Relaxed structures: Cu2VS4

Biaxial strain was applied to Cu2VS4 in the (001) plane. Positive strain is tensile. Indices refer to the conventional cell of the ordered crystal (P-42m). The atoms and the rest of the lattice relaxed, so that the only stress is the imposed one.

Cu2VS4 (P-42m), relaxed in LDA (VASP):
{"group": "P-42m", "cell": {"a": 5.265, "c": 4.807}, "sites": [["Cu", "2e", 0, 0.5, 0], ["S", "4n", 0.2375, 0.2375, 0.2563], ["V", "1a", 0, 0, 0]]}

Cu2VS4 (P-42m), relaxed in HSE06+D3(BJ) (our DFT code):
{"group": "P-42m", "cell": {"a": 5.354, "c": 4.726}, "sites": [["Cu", "2e", 0, 0.5, 0], ["S", "4n", 0.2339, 0.2339, 0.2573], ["V", "1a", 0, 0, 0]]}

Cu2VS4 (P-42m), relaxed in optB88-vdW (CP2K):
{"group": "P-42m", "cell": {"a": 5.431, "c": 5.01}, "sites": [["Cu", "2e", 0, 0.5, 0], ["S", "4n", 0.2322, 0.2322, 0.2533], ["V", "1a", 0, 0, 0]]}

Cu2VS4 (P-42m), +0.8% biaxial strain in the (001) plane, relaxed in r2SCAN+D3(BJ) (our DFT code):
{"group": "P-42m", "cell": {"a": 5.4, "c": 4.9}, "sites": [["Cu", "2e", 0, 0.5, 0], ["S", "4n", 0.2354, 0.2354, 0.2478], ["V", "1a", 0, 0, 0]]}

Cu2VS4 (P-42m), +0.8% biaxial strain in the (001) plane, relaxed in rVV10 (our DFT code):
{"group": "P-42m", "cell": {"a": 5.47, "c": 4.968}, "sites": [["Cu", "2e", 0, 0.5, 0], ["S", "4n", 0.2337, 0.2337, 0.2514], ["V", "1a", 0, 0, 0]]}

Cu2VS4 (P-42m), +0.8% biaxial strain in the (001) plane, relaxed in LDA (VASP):
{"group": "P-42m", "cell": {"a": 5.307, "c": 4.768}, "sites": [["Cu", "2e", 0, 0.5, 0], ["S", "4n", 0.2374, 0.2374, 0.2553], ["V", "1a", 0, 0, 0]]}

Cu2VS4 (P-42m), +0.8% biaxial strain in the (001) plane, relaxed in HSE06+D3(BJ) (our DFT code):
{"group": "P-42m", "cell": {"a": 5.397, "c": 4.694}, "sites": [["Cu", "2e", 0, 0.5, 0], ["S", "4n", 0.2336, 0.2336, 0.2561], ["V", "1a", 0, 0, 0]]}

Cu2VS4 (P-42m), +0.8% biaxial strain in the (001) plane, relaxed in optB88-vdW (CP2K):
{"group": "P-42m", "cell": {"a": 5.474, "c": 4.974}, "sites": [["Cu", "2e", 0, 0.5, 0], ["S", "4n", 0.2318, 0.2318, 0.2524], ["V", "1a", 0, 0, 0]]}

Cu2VS4 (P-42m), +1.6% biaxial strain in the (001) plane, relaxed in r2SCAN+D3(BJ) (our DFT code):
{"group": "P-42m", "cell": {"a": 5.443, "c": 4.859}, "sites": [["Cu", "2e", 0, 0.5, 0], ["S", "4n", 0.2353, 0.2353, 0.2467], ["V", "1a", 0, 0, 0]]}

Cu2VS4 (P-42m), +1.6% biaxial strain in the (001) plane, relaxed in rVV10 (our DFT code):
{"group": "P-42m", "cell": {"a": 5.514, "c": 4.931}, "sites": [["Cu", "2e", 0, 0.5, 0], ["S", "4n", 0.2334, 0.2334, 0.2507], ["V", "1a", 0, 0, 0]]}

Cu2VS4 (P-42m), +1.6% biaxial strain in the (001) plane, relaxed in LDA (VASP):
{"group": "P-42m", "cell": {"a": 5.349, "c": 4.728}, "sites": [["Cu", "2e", 0, 0.5, 0], ["S", "4n", 0.2373, 0.2373, 0.2542], ["V", "1a", 0, 0, 0]]}

Cu2VS4 (P-42m), +1.6% biaxial strain in the (001) plane, relaxed in HSE06+D3(BJ) (our DFT code):
{"group": "P-42m", "cell": {"a": 5.439, "c": 4.668}, "sites": [["Cu", "2e", 0, 0.5, 0], ["S", "4n", 0.2331, 0.2331, 0.255], ["V", "1a", 0, 0, 0]]}

Cu2VS4 (P-42m), +1.6% biaxial strain in the (001) plane, relaxed in optB88-vdW (CP2K):
{"group": "P-42m", "cell": {"a": 5.518, "c": 4.94}, "sites": [["Cu", "2e", 0, 0.5, 0], ["S", "4n", 0.2315, 0.2315, 0.2514], ["V", "1a", 0, 0, 0]]}

Cu2VS4 (P-42m), +2.4% biaxial strain in the (001) plane, relaxed in r2SCAN+D3(BJ) (our DFT code):
{"group": "P-42m", "cell": {"a": 5.486, "c": 4.819}, "sites": [["Cu", "2e", 0, 0.5, 0], ["S", "4n", 0.2351, 0.2351, 0.2457], ["V", "1a", 0, 0, 0]]}

Cu2VS4 (P-42m), +2.4% biaxial strain in the (001) plane, relaxed in rVV10 (our DFT code):
{"group": "P-42m", "cell": {"a": 5.557, "c": 4.895}, "sites": [["Cu", "2e", 0, 0.5, 0], ["S", "4n", 0.2331, 0.2331, 0.2496], ["V", "1a", 0, 0, 0]]}

Cu2VS4 (P-42m), +2.4% biaxial strain in the (001) plane, relaxed in LDA (VASP):
{"group": "P-42m", "cell": {"a": 5.391, "c": 4.69}, "sites": [["Cu", "2e", 0, 0.5, 0], ["S", "4n", 0.2371, 0.2371, 0.2532], ["V", "1a", 0, 0, 0]]}

Cu2VS4 (P-42m), +2.4% biaxial strain in the (001) plane, relaxed in HSE06+D3(BJ) (our DFT code):
{"group": "P-42m", "cell": {"a": 5.482, "c": 4.643}, "sites": [["Cu", "2e", 0, 0.5, 0], ["S", "4n", 0.2325, 0.2325, 0.2539], ["V", "1a", 0, 0, 0]]}

Cu2VS4 (P-42m), +2.4% biaxial strain in the (001) plane, relaxed in optB88-vdW (CP2K):
{"group": "P-42m", "cell": {"a": 5.561, "c": 4.905}, "sites": [["Cu", "2e", 0, 0.5, 0], ["S", "4n", 0.2311, 0.2311, 0.2505], ["V", "1a", 0, 0, 0]]}

Cu2VS4 (P-42m), +2.4% biaxial strain in the (001) plane, other dimensions held, relaxed in r2SCAN+D3(BJ) (our DFT code):
{"group": "P-42m", "cell": {"a": 5.486, "c": 4.937}, "sites": [["Cu", "2e", 0, 0.5, 0], ["S", "4n", 0.234, 0.234, 0.2418], ["V", "1a", 0, 0, 0]]}

Cu2VS4 (P-42m), +2.4% biaxial strain in the (001) plane, other dimensions held, relaxed in rVV10 (our DFT code):
{"group": "P-42m", "cell": {"a": 5.557, "c": 5.001}, "sites": [["Cu", "2e", 0, 0.5, 0], ["S", "4n", 0.2321, 0.2321, 0.246], ["V", "1a", 0, 0, 0]]}

Cu2VS4 (P-42m), +2.4% biaxial strain in the (001) plane, other dimensions held, relaxed in LDA (VASP):
{"group": "P-42m", "cell": {"a": 5.391, "c": 4.809}, "sites": [["Cu", "2e", 0, 0.5, 0], ["S", "4n", 0.236, 0.236, 0.2487], ["V", "1a", 0, 0, 0]]}

Cu2VS4 (P-42m), +2.4% biaxial strain in the (001) plane, other dimensions held, relaxed in HSE06+D3(BJ) (our DFT code):
{"group": "P-42m", "cell": {"a": 5.482, "c": 4.729}, "sites": [["Cu", "2e", 0, 0.5, 0], ["S", "4n", 0.2317, 0.2317, 0.2508], ["V", "1a", 0, 0, 0]]}

Cu2VS4 (P-42m), +2.4% biaxial strain in the (001) plane, other dimensions held, relaxed in optB88-vdW (CP2K):
{"group": "P-42m", "cell": {"a": 5.561, "c": 5.01}, "sites": [["Cu", "2e", 0, 0.5, 0], ["S", "4n", 0.2302, 0.2302, 0.2469], ["V", "1a", 0, 0, 0]]}
